Relaxed structures: TaNbC2

One point defect at a time was put into TaNbC2: C vacancy (site 3 of 4); Nb vacancy (site 2 of 2); Ta vacancy (site 1 of 2). The perfect cell has 24 atoms. Its lattice was held, and the atoms relaxed.

TaNbC2 (P2/m), relaxed in PBEsol (VASP):
{"group": "P2/m", "cell": {"a": 5.453, "b": 3.141, "c": 7.696, "beta": 90.01}, "sites": [["C", "1c", 0, 0, 0.5], ["C", "1h", 0.5, 0.5, 0.5], ["C", "2m", 0.3368, 0, 0.1661], ["C", "2n", 0.1703, 0.5, 0.8327], ["Nb", "1a", 0, 0, 0], ["Nb", "2n", 0.1645, 0.5, 0.3312], ["Ta", "1e", 0.5, 0.5, 0], ["Ta", "2m", 0.3317, 0, 0.6649]]}

A neutral C vacancy (site 3 of 4) in TaNbC2 (P2/m), 24-atom cell, relaxed in r2SCAN (VASP):
23
Lattice="0 -6.3217 0 5.4908 -3.1608 0.001 0.0014 3.1608 7.7444" pbc="T T T"
Ta 2.749 -1.58 0.048
C 3.637 -6.319 1.285
C 3.637 -3.163 1.285
C 0.94 -1.58 1.301
Nb 4.585 -4.741 2.518
Ta 1.848 -3.125 2.617
Nb 4.549 -1.58 2.618
Ta 1.848 -0.036 2.617
C 2.74 -1.58 3.832
C 2.744 -4.741 3.877
C 0.004 -3.166 3.867
C 0.004 0.005 3.867
Ta 3.665 -6.295 5.149
Ta 3.665 -3.187 5.149
Nb 0.887 -1.58 5.151
Nb 0.922 1.58 5.21
C 4.558 -4.741 6.443
C 1.851 -3.157 6.468
C 4.559 -1.58 6.484
C 1.851 -0.004 6.468
Nb 5.469 -3.121 7.723
Ta 2.794 -1.58 7.695
Nb 5.469 -0.04 7.723

A neutral C vacancy (site 3 of 4) in TaNbC2 (P2/m), 24-atom cell, relaxed in PBEsol (VASP):
23
Lattice="0 -6.2829 0 5.4534 -3.1415 0.0006 0.0008 3.1415 7.6958" pbc="T T T"
Ta 2.73 -1.571 0.039
C 3.62 -6.282 1.279
C 3.62 -3.143 1.279
C 0.926 -1.571 1.29
Nb 4.552 -4.712 2.514
Ta 1.834 -3.107 2.597
Nb 4.509 -1.571 2.599
Ta 1.834 -0.035 2.597
C 2.724 -4.712 3.85
C 0.003 -3.146 3.841
C 2.72 -1.571 3.81
C 0.003 0.005 3.841
Ta 3.639 -6.262 5.12
Ta 3.639 -3.163 5.12
Nb 0.886 -1.571 5.125
Nb 0.915 1.571 5.162
C 4.533 -4.712 6.407
C 1.831 -3.138 6.427
C 4.534 -1.571 6.443
C 1.831 -0.004 6.427
Nb 5.432 -3.099 7.673
Ta 2.774 -1.571 7.655
Nb 5.432 -0.042 7.673

A neutral Nb vacancy (site 2 of 2) in TaNbC2 (P2/m), 24-atom cell, relaxed in r2SCAN (VASP):
23
Lattice="0 -6.3217 0 5.4908 -3.1608 0.001 0.0014 3.1608 7.7444" pbc="T T T"
Ta 2.782 -4.741 0.016
Nb 5.476 -6.29 0.081
Nb 5.476 -3.193 0.081
C 3.625 -6.358 1.256
C 0.932 -4.741 1.313
C 3.625 -3.124 1.256
C 0.964 -1.58 1.279
Nb 4.584 -7.902 2.581
Ta 1.825 -3.16 2.586
Ta 1.825 -0.001 2.586
C 2.71 -4.741 3.892
C 0.019 -3.194 3.898
C 2.746 -1.58 3.861
C 0.019 0.033 3.898
Ta 3.678 -6.292 5.08
Ta 3.678 -3.191 5.08
Nb 0.876 -1.58 5.158
Nb 0.892 1.58 5.252
C 4.566 -4.741 6.438
C 1.848 -3.15 6.46
C 4.551 -1.58 6.455
C 1.848 -0.011 6.46
Ta 2.766 -4.741 7.67

A neutral Nb vacancy (site 2 of 2) in TaNbC2 (P2/m), 24-atom cell, relaxed in PBEsol (VASP):
23
Lattice="0 -6.2829 0 5.4534 -3.1415 0.0006 0.0008 3.1415 7.6958" pbc="T T T"
Ta 2.758 -4.712 0.016
Nb 5.441 -6.257 0.064
Nb 5.441 -3.168 0.064
C 3.609 -6.31 1.259
C 0.921 -4.712 1.3
C 3.609 -3.114 1.259
C 0.945 -1.571 1.276
Nb 4.551 -7.854 2.564
Ta 1.813 -3.14 2.57
Ta 1.813 -0.001 2.57
C 2.726 -1.571 3.838
C 2.699 -4.712 3.861
C 0.015 -3.166 3.865
C 0.015 0.024 3.865
Ta 3.651 -6.258 5.062
Ta 3.651 -3.167 5.062
Nb 0.876 -1.571 5.126
Nb 0.891 1.571 5.205
C 4.538 -4.712 6.403
C 1.831 -3.134 6.418
C 4.525 -1.571 6.413
C 1.831 -0.008 6.418
Ta 2.741 -4.712 7.633

A neutral Ta vacancy (site 1 of 2) in TaNbC2 (P2/m), 24-atom cell, relaxed in r2SCAN (VASP):
23
Lattice="0 -6.3217 0 5.4908 -3.1608 0.001 0.0014 3.1608 7.7444" pbc="T T T"
Nb 0.034 -6.322 0.016
Ta 2.728 -4.771 0.079
Ta 2.728 -1.551 0.079
C 3.691 -6.322 1.257
C 0.908 -4.703 1.268
C 3.645 -3.161 1.298
C 0.908 -1.619 1.268
Nb 4.585 -7.903 2.576
Nb 4.585 -4.741 2.576
Ta 1.827 -3.161 2.585
C 2.769 -4.7 3.907
C 0.001 -3.161 3.856
C 5.45 -3.161 3.902
C 2.769 -1.622 3.907
Nb 0.929 -4.774 5.088
Nb 0.929 -1.548 5.088
Ta 3.627 0 5.138
Ta 3.65 -3.161 5.232
C 4.56 -4.754 6.448
C 4.56 -1.568 6.448
C 1.843 -3.161 6.473
C 1.855 0 6.45
Nb 0.015 0 7.664

A neutral Ta vacancy (site 1 of 2) in TaNbC2 (P2/m), 24-atom cell, relaxed in PBEsol (VASP):
23
Lattice="0 -6.2829 0 5.4534 -3.1415 0.0006 0.0008 3.1415 7.6958" pbc="T T T"
Nb 0.028 -6.283 0.014
Ta 2.712 -4.737 0.065
Ta 2.712 -1.546 0.065
C 3.659 -6.283 1.26
C 0.903 -4.684 1.268
C 3.626 -3.141 1.289
C 0.903 -1.598 1.268
Nb 4.551 -7.854 2.56
Nb 4.551 -4.712 2.56
Ta 1.815 -3.141 2.569
C 5.453 -6.283 3.835
C 2.745 -4.681 3.87
C 5.423 -3.141 3.868
C 2.745 -1.602 3.87
Nb 0.92 -4.739 5.07
Nb 0.92 -1.544 5.07
Ta 3.607 0 5.106
Ta 3.629 -3.141 5.188
C 4.532 -4.722 6.408
C 1.827 -3.141 6.426
C 4.532 -1.561 6.408
C 1.836 0 6.411
Nb 0.01 0 7.629
